Relaxed structures: Li2AgCd

The outermost plane of Ag on both faces of a (110) film of Li2AgCd was replaced by Cu, Au or Hg. The film has 16 atoms in its cell. They relaxed, at the in-plane lattice that an earlier step gave it.

A (110) film of Li2AgCd, about 9 Å thick, relaxed in PBEsol (our DFT code):
16
Lattice="6.4596 0 0 0 4.5676 0 0 0 19.8515" pbc="T T F"
Cd 3.27 2.284 6.353
Li 6.365 2.284 6.398
Li 1.71 0 6.662
Ag 4.763 0 6.741
Ag 1.634 2.284 8.623
Li 4.838 2.284 8.682
Cd 0.024 0 8.887
Li 3.235 0 9.007
Li 0.005 2.284 10.844
Cd 3.254 2.284 10.965
Li 1.608 0 11.17
Ag 4.864 0 11.229
Ag 1.533 2.284 13.111
Li 4.94 2.284 13.19
Cd 0.04 0 13.499
Li 3.135 0 13.453

A (110) film of Li2AgCd, about 9 Å thick, relaxed in vdW-DF-C09 (SIESTA):
16
Lattice="6.4596 0 0 0 4.5676 0 0 0 19.8515" pbc="T T F"
Cd 3.253 2.284 6.339
Li 6.378 2.284 6.353
Li 1.676 0 6.65
Ag 4.79 0 6.739
Ag 1.627 2.284 8.622
Li 4.855 2.284 8.649
Cd 0.031 0 8.926
Li 3.23 0 8.993
Li 0 2.284 10.858
Cd 3.26 2.284 10.926
Li 1.625 0 11.202
Ag 4.857 0 11.229
Ag 1.56 2.284 13.112
Li 4.906 2.284 13.202
Cd 0.023 0 13.513
Li 3.149 0 13.498

A (110) film of Li2AgCd, about 9 Å thick, with Cu for the outermost Ag, relaxed in PBEsol (our DFT code):
16
Lattice="6.4596 0 0 0 4.5676 0 0 0 20.1449" pbc="T T F"
Li 1.799 0 6.731
Cd 3.406 2.284 6.725
Li 6.293 2.284 6.758
Cu 4.665 0 6.991
Cd 6.439 0 8.865
Ag 1.63 2.284 8.886
Li 3.245 0 9.071
Li 4.821 2.284 9.069
Li 1.592 0 11.076
Li 0.015 2.284 11.074
Ag 4.859 0 11.259
Cd 3.209 2.284 11.28
Cu 1.435 2.284 13.154
Cd 0.176 0 13.419
Li 3.063 0 13.387
Li 5.029 2.284 13.414

A (110) film of Li2AgCd, about 9 Å thick, with Cu for the outermost Ag, relaxed in vdW-DF-C09 (SIESTA):
16
Lattice="6.4596 0 0 0 4.5676 0 0 0 20.1449" pbc="T T F"
Li 1.76 0 6.696
Cd 3.391 2.284 6.734
Li 6.308 2.284 6.752
Cu 4.694 0 6.975
Cd 6.448 0 8.882
Ag 1.625 2.284 8.91
Li 3.234 0 9.04
Li 4.837 2.284 9.053
Li 1.607 0 11.092
Li 0.004 2.284 11.105
Ag 4.855 0 11.235
Cd 3.218 2.284 11.263
Cu 1.465 2.284 13.17
Cd 0.161 0 13.411
Li 3.078 0 13.393
Li 4.99 2.284 13.449

A (110) film of Li2AgCd, about 9 Å thick, with Au for the outermost Ag, relaxed in PBEsol (our DFT code):
16
Lattice="6.4596 0 0 0 4.5676 0 0 0 20.1449" pbc="T T F"
Cd 3.26 2.284 6.375
Li 6.299 2.284 6.483
Li 1.768 0 6.833
Au 4.701 0 6.994
Ag 1.672 2.284 8.712
Li 4.819 2.284 8.738
Cd 0.059 0 9.057
Li 3.26 0 9.22
Li 0.03 2.284 10.924
Cd 3.289 2.284 11.088
Li 1.589 0 11.407
Ag 4.902 0 11.433
Au 1.472 2.284 13.151
Li 4.998 2.284 13.312
Li 3.069 0 13.662
Cd 0.03 0 13.77

A (110) film of Li2AgCd, about 9 Å thick, with Au for the outermost Ag, relaxed in vdW-DF-C09 (SIESTA):
16
Lattice="6.4596 0 0 0 4.5676 0 0 0 20.1449" pbc="T T F"
Cd 3.234 2.284 6.371
Li 6.313 2.284 6.409
Li 1.696 0 6.815
Au 4.757 0 6.987
Ag 1.648 2.284 8.702
Li 4.866 2.284 8.691
Cd 0.071 0 9.133
Li 3.253 0 9.182
Li 0.023 2.284 10.963
Cd 3.301 2.284 11.012
Ag 4.878 0 11.443
Li 1.637 0 11.453
Au 1.527 2.284 13.157
Li 4.926 2.284 13.329
Li 3.083 0 13.736
Cd 0.005 0 13.774

A (110) film of Li2AgCd, about 9 Å thick, with Hg for the outermost Ag, relaxed in PBEsol (our DFT code):
16
Lattice="6.4596 0 0 0 4.5676 0 0 0 20.1449" pbc="T T F"
Cd 3.188 2.284 6.424
Li 6.42 2.284 6.353
Hg 4.821 0 6.79
Li 1.64 0 6.871
Ag 1.606 2.284 8.722
Li 4.899 2.284 8.692
Cd 0.05 0 9.164
Li 3.214 0 9.181
Cd 3.28 2.284 10.981
Li 6.444 2.284 10.964
Ag 4.836 0 11.423
Li 1.67 0 11.453
Li 4.87 2.284 13.274
Hg 1.591 2.284 13.355
Cd 6.418 0 13.721
Li 3.19 0 13.792

A (110) film of Li2AgCd, about 9 Å thick, with Hg for the outermost Ag, relaxed in vdW-DF-C09 (SIESTA):
16
Lattice="6.4596 0 0 0 4.5676 0 0 0 20.1449" pbc="T T F"
Li 6.396 2.284 6.149
Cd 3.19 2.284 6.391
Li 1.562 0 6.856
Hg 4.877 0 6.854
Li 4.988 2.284 8.594
Ag 1.554 2.284 8.654
Li 3.209 0 9.135
Cd 0.064 0 9.284
Cd 3.294 2.284 10.861
Li 6.439 2.284 11.01
Ag 4.783 0 11.491
Li 1.758 0 11.551
Hg 1.647 2.284 13.291
Li 4.792 2.284 13.289
Cd 6.419 0 13.754
Li 3.166 0 13.996
